Crystal record: MgZnPbTiO6 (R3)

MgZnPbTiO6 was built from Mg2PbMnO6 (R3) by replacing 50% of the Mg by Zn in an ordered pattern, then replacing Mn by Ti.

How was it computed?
The geometry is from r2SCAN (VASP, 520 eV cutoff) under symmetry constraints. Single-point runs followed with the hybrid HSE06 (VASP). Values from PBEsol (VASP) follow a separate relaxation.

Computing times, on virtual CPUs of a shared Intel Xeon server
Method | k-points | One run
r2SCAN (VASP) | 7×7×7 | not given
r2SCAN (GPAW) | 7×7×7 | 5.6 min on 8 CPUs
PBEsol (VASP) | 7×7×7 | not given
r2SCAN+rVV10 (VASP) | 7×7×7 | not given
HLE17 (VASP) | 7×7×7 | not given
HSE06 (VASP) | 6×6×6 | not given
B1WC (VASP) | 4×4×4 | not given
One run is the wall time to compute the 10-atom cell from scratch, at fixed geometry with those k-points, plus any analysis of its bands, orbitals and charges, which differs between methods. HSE06 (VASP) takes its exact exchange from every second k-point along each axis.

Spin-orbit coupling is left out of the properties listed below, though the crystal holds Pb.

Where are the atoms?
The crystal is trigonal (R3). Its primitive cell in extended XYZ format, in Å:
10
Lattice="2.6297 1.5182 4.6831 -2.6297 1.5182 4.6831 0 -3.0365 4.6831" pbc="T T T"
O 0.765 1.522 7.817
O 0.935 -1.423 7.817
O -1.7 -0.099 7.817
O -0.783 -1.283 5.528
O -0.72 1.32 5.528
O 1.503 -0.037 5.528
Zn 0 0 10.907
Mg 0 0 4.019
Ti 0 0 6.997
Pb 0 0 14.008

What does the calculation predict?
Property | Method and value
Band gap (eV) | r2SCAN gives 2.22, HSE06 gives 3.30, PBEsol gives 1.71
Formation energy (eV/atom) | r2SCAN gives −2.231, PBEsol gives −2.065
Volume per atom (Å³) | r2SCAN gives 11.22, PBEsol gives 11.20
Harmonic-mean electron mass (m_e) | PBEsol gives 0.440

In r2SCAN the gap is indirect; the valence edge is mainly O p; the conduction edge is mainly O p and Pb s. HLE17 in the program VASP disagrees on the harmonic-mean electron mass, giving 1.164 m_e.

What is known of its stability?
At 0 K, the machine-learned potential PET-OMat-S finds no imaginary vibration in a supercell of 80 atoms.